CaTl2PbBr6 (R3)

CaTl2PbBr6 was built from CaIn2PbBr6 (R3) by replacing In by Tl.

How was it computed?
r2SCAN: meta-GGA DFT (VASP), gave the structure
HSE06: hybrid DFT (VASP), relaxed for itself
PBEsol: plane-wave DFT (VASP), relaxed for itself
SevenNet-0: machine-learned potential, relaxed for itself

Computing times, on virtual CPUs of a shared AMD EPYC server
Method | k-points | One run
r2SCAN (VASP) | 4×4×4 | 3.1 min on 2 CPUs
PBEsol (VASP) | 4×4×4 | 2.2 min on 1 CPU
TPSS (VASP) | 4×4×4 | 4.1 min on 4 CPUs
DSH (VASP) | 2×2×2 | 3.2 min on 4 CPUs
HSE06 (VASP) | 2×2×2 | 2 min on 12 CPUs
SevenNet-0 | n/a | under 1 s on 1 CPU
One run is the wall time to compute the 10-atom cell from scratch, at fixed geometry with those k-points, plus any analysis of its bands, orbitals and charges, which differs between methods. One run of DSH (VASP) leaves out the run for its permittivity. Semilocal runs correct the energies, forces and stresses of HSE06 (VASP) for a coarse k-mesh, and a single run's time leaves them out.

Spin-orbit coupling is left out of the properties listed below, though the crystal holds Pb and Tl. The formation energy's elemental references include the Br2 molecule. The HSE06 k-mesh is coarse, which can put its gap about 0.05 eV off.

Where are the atoms?
The crystal is trigonal (R3). Its primitive cell in POSCAR format:
CaTl2PbBr6
1.0
4.012 2.3163 6.6375
-4.012 2.3163 6.6375
0 -4.6327 6.6375
Ca Br Tl Pb
1 6 2 1
Direct
0.0011 0.0011 0.0011
0.3406 0.1489 0.7354
0.1489 0.7354 0.3406
0.7354 0.3406 0.1489
0.6572 0.855 0.2201
0.855 0.2201 0.6572
0.2201 0.6572 0.855
0.7848 0.7848 0.7848
0.2868 0.2868 0.2868
0.5021 0.5021 0.5021

Ca has 6 Br at 2.88 to 2.91 Å; Tl has 6 Br at 3.33 to 3.41 Å; Pb has 6 Br at 3.01 to 3.04 Å.

What does the calculation predict?
Property | r2SCAN | HSE06 | PBEsol | SevenNet-0
Band gap (eV) | 3.91 | 4.42 | 3.37 | n/a
Formation energy (eV/atom) | −1.508 | −1.391 | −1.313 | −1.363
Volume per atom (Å³) | 37.01 | 37.85 | 35.73 | 38.21
Mean static permittivity | n/a | n/a | 12.1 | n/a
Bulk modulus (GPa) | 21 | n/a | 22 | 19
Harmonic-mean electron mass (m_e) | 1.067 | n/a | n/a | n/a

In r2SCAN the valence edge is mainly Br p.

What is known of its stability?
At 0 K, PBEsol finds no imaginary vibration at the zone centre.